Computed properties of Fe2CoNiPd4P4 (I-42m)

Fe2CoNiPd4P4 was built from FeCoPd2P2 (P-4m2) by replacing 50% of the Co by Ni in an ordered pattern.

Our DFT code relaxed the cell in r2SCAN, with our DFT code's soft PAW datasets, plane waves to 500 eV, Gaussian smearing of 0.1 eV. A copy was also relaxed with the hybrid HSE06 (our DFT code) and PBEsol (our DFT code).

Computing times, on virtual CPUs of a shared AMD EPYC server
Method | k-points | One run
r2SCAN (our DFT code) | 6×6×6 | 94 s on 1 CPU
PBEsol (our DFT code) | 6×6×6 | 58 s on 1 CPU
rSCAN (VASP) | 6×6×6 | not given
r2SCAN-L (VASP) | 6×6×6 | not given
HSE06 (our DFT code) | 6×6×6 | 90 s on 6 CPUs
PBEsol+DMFT (w2dynamics) | 8×8×8 | not given
One run is the wall time to compute the 12-atom cell from scratch, at fixed geometry with those k-points, plus any analysis of its bands, orbitals and charges, which differs between methods. DMFT's k-points and times are for primitive cells, which can have fewer atoms, and one run covers its bands and all the iterations of its loop.

The properties listed below are for a state with no moment on Co, Fe or Ni. The formation energy's elemental references include orthorhombic P. HSE06 tends to make a metal's bands too wide and its moments too large, so a GGA is often nearer to measurement. The density of states is a broadened average over interpolated bands, and can be 20% or more from the value at the Fermi level itself.

Property | r2SCAN | HSE06 | PBEsol
Formation energy (eV/atom) | −0.502 | −0.421 | −0.667
Volume per atom (Å³) | 12.53 | 12.28 | 12.26
Bulk modulus (GPa) | n/a | 204 | 211
Density of states within 0.4 eV of E_F (states/eV per atom) | 0.36 | 0.23 | 0.40
Shear modulus (GPa) | n/a | 79 | 74

It has no band gap in r2SCAN. It has none in HSE06 either. Dynamical mean-field theory (PBEsol+DMFT in w2dynamics; U = 7.3 eV and J = 0.88 eV on Co d; U = 6.6 eV and J = 0.82 eV on Fe d; U = 8.5 eV and J = 0.93 eV on Ni d; U = 5.1 eV and J = 0.7 eV on Pd d; a static U of 2 eV on P p) describes the paramagnet at 600 K. Such results depend on U and J, and some true Mott insulators stay metals. The paramagnet is a Fermi liquid. It has a mass enhancement of 1.2 and no large unscreened d moment.

At 0 K, r2SCAN finds no imaginary vibration at the zone centre. Its r2SCAN energy of mixing from FeCoPd2P2 and FeNiPd2P2 in the P-4m2 structure is −9 meV/atom.

The crystal is tetragonal (I-42m). Its primitive cell in extended XYZ format, in Å:
12
Lattice="-3.5984 3.5984 0 -3.5984 -3.5984 0 3.5984 0 5.8069" pbc="T T T"
P 0.04 1.799 4.543
P -0.04 -1.799 4.543
P -5.398 -0.04 1.264
P -1.799 0.04 1.264
Fe 0 0 0
Fe -3.598 0 0
Ni -1.799 -1.799 0
Co -1.799 1.799 0
Pd -3.589 -1.799 2.234
Pd -3.608 1.799 2.234
Pd 1.799 -0.009 3.573
Pd -1.799 0.009 3.573